Relaxed structures: Al3Ta3N8

Biaxial strain was applied to Al3Ta3N8 in the (001) plane. Positive strain is tensile. Indices refer to the conventional cell of the ordered crystal (Pm). The atoms and the rest of the lattice relaxed, so that the only stress is the imposed one.

Al3Ta3N8 (Pm), relaxed in PBEsol (VASP):
{"group": "Pm", "cell": {"a": 7.893, "b": 3.304, "c": 7.991, "beta": 116.91}, "sites": [["Al", "1a", 0.1387, 0, 0.7696], ["Al", "1a", 0.5516, 0, 0.8418], ["Al", "1b", 0.8538, 0.5, 0.2069], ["N", "1a", 0.2973, 0, 0.6566], ["N", "1a", 0.3286, 0, 0.0261], ["N", "1a", 0.6653, 0, 0.6768], ["N", "1a", 0.9891, 0, 0.2512], ["N", "1b", 0.0131, 0.5, 0.7367], ["N", "1b", 0.3681, 0.5, 0.3541], ["N", "1b", 0.6169, 0.5, 0.9814], ["N", "1b", 0.7166, 0.5, 0.3483], ["Ta", "1a", 0.2599, 0, 0.4056], ["Ta", "1b", 0.4569, 0.5, 0.1429], ["Ta", "1b", 0.744, 0.5, 0.6019]]}

Al3Ta3N8 (Pm), -1.5% biaxial strain in the (001) plane, relaxed in PBEsol (VASP):
{"group": "Pm", "cell": {"a": 7.775, "b": 3.254, "c": 8.08, "beta": 116.53}, "sites": [["Al", "1a", 0.1341, 0, 0.7716], ["Al", "1a", 0.5513, 0, 0.843], ["Al", "1b", 0.8594, 0.5, 0.2061], ["N", "1a", 0.2952, 0, 0.6602], ["N", "1a", 0.3247, 0, 0.0246], ["N", "1a", 0.6543, 0, 0.6697], ["N", "1a", 0.9975, 0, 0.2528], ["N", "1b", 0.0053, 0.5, 0.7365], ["N", "1b", 0.3762, 0.5, 0.3574], ["N", "1b", 0.6207, 0.5, 0.9835], ["N", "1b", 0.7202, 0.5, 0.3455], ["Ta", "1a", 0.2682, 0, 0.4152], ["Ta", "1b", 0.4582, 0.5, 0.1422], ["Ta", "1b", 0.7347, 0.5, 0.5916]]}

Al3Ta3N8 (Pm), -0.75% biaxial strain in the (001) plane, relaxed in PBEsol (VASP):
{"group": "Pm", "cell": {"a": 7.834, "b": 3.279, "c": 8.037, "beta": 116.75}, "sites": [["Al", "1a", 0.1362, 0, 0.7705], ["Al", "1a", 0.5514, 0, 0.8424], ["Al", "1b", 0.8568, 0.5, 0.2066], ["N", "1a", 0.2961, 0, 0.6584], ["N", "1a", 0.3266, 0, 0.0253], ["N", "1a", 0.6596, 0, 0.6732], ["N", "1a", 0.9935, 0, 0.2519], ["N", "1b", 0.0089, 0.5, 0.7365], ["N", "1b", 0.3728, 0.5, 0.3562], ["N", "1b", 0.6188, 0.5, 0.9825], ["N", "1b", 0.7185, 0.5, 0.3468], ["Ta", "1a", 0.2644, 0, 0.4106], ["Ta", "1b", 0.4576, 0.5, 0.1425], ["Ta", "1b", 0.7389, 0.5, 0.5965]]}

Al3Ta3N8 (Pm), +0.75% biaxial strain in the (001) plane, relaxed in PBEsol (VASP):
{"group": "Pm", "cell": {"a": 7.942, "b": 3.329, "c": 7.953, "beta": 117.04}, "sites": [["Al", "1a", 0.7688, 0, 0.1418], ["Al", "1a", 0.8411, 0, 0.5521], ["Al", "1b", 0.2074, 0.5, 0.8505], ["N", "1a", 0.0268, 0, 0.3309], ["N", "1a", 0.2509, 0, 0.9842], ["N", "1a", 0.6547, 0, 0.2989], ["N", "1a", 0.6808, 0, 0.6716], ["N", "1b", 0.35, 0.5, 0.7142], ["N", "1b", 0.3506, 0.5, 0.3618], ["N", "1b", 0.7369, 0.5, 0.0178], ["N", "1b", 0.9803, 0.5, 0.6152], ["Ta", "1a", 0.4001, 0, 0.2547], ["Ta", "1b", 0.1435, 0.5, 0.4561], ["Ta", "1b", 0.608, 0.5, 0.7501]]}

Al3Ta3N8 (Pm), +1.5% biaxial strain in the (001) plane, relaxed in PBEsol (VASP):
{"group": "Pm", "cell": {"a": 7.891, "b": 3.353, "c": 8.012, "beta": 117.13}, "sites": [["Al", "1a", 0.7679, 0, 0.1454], ["Al", "1a", 0.8406, 0, 0.5529], ["Al", "1b", 0.2082, 0.5, 0.8468], ["N", "1a", 0.0272, 0, 0.3335], ["N", "1a", 0.2511, 0, 0.9789], ["N", "1a", 0.6527, 0, 0.3009], ["N", "1a", 0.6853, 0, 0.6786], ["N", "1b", 0.3456, 0.5, 0.3538], ["N", "1b", 0.3521, 0.5, 0.7114], ["N", "1b", 0.737, 0.5, 0.0231], ["N", "1b", 0.9791, 0.5, 0.6137], ["Ta", "1a", 0.3942, 0, 0.2488], ["Ta", "1b", 0.1441, 0.5, 0.4552], ["Ta", "1b", 0.6148, 0.5, 0.757]]}

Al3Ta3N8 (Pm), +1.5% biaxial strain in the (001) plane, other dimensions held, relaxed in PBEsol (VASP):
{"group": "Pm", "cell": {"a": 8.012, "b": 3.353, "c": 8.015, "beta": 117.25}, "sites": [["Al", "1a", 0.1468, 0, 0.7656], ["Al", "1a", 0.5565, 0, 0.8426], ["Al", "1b", 0.8463, 0.5, 0.2116], ["N", "1a", 0.3045, 0, 0.6542], ["N", "1a", 0.3319, 0, 0.0245], ["N", "1a", 0.6795, 0, 0.6848], ["N", "1a", 0.9801, 0, 0.2575], ["N", "1b", 0.0221, 0.5, 0.7315], ["N", "1b", 0.351, 0.5, 0.343], ["N", "1b", 0.6153, 0.5, 0.9818], ["N", "1b", 0.7078, 0.5, 0.3508], ["Ta", "1a", 0.2503, 0, 0.3981], ["Ta", "1b", 0.4524, 0.5, 0.143], ["Ta", "1b", 0.7556, 0.5, 0.6112]]}
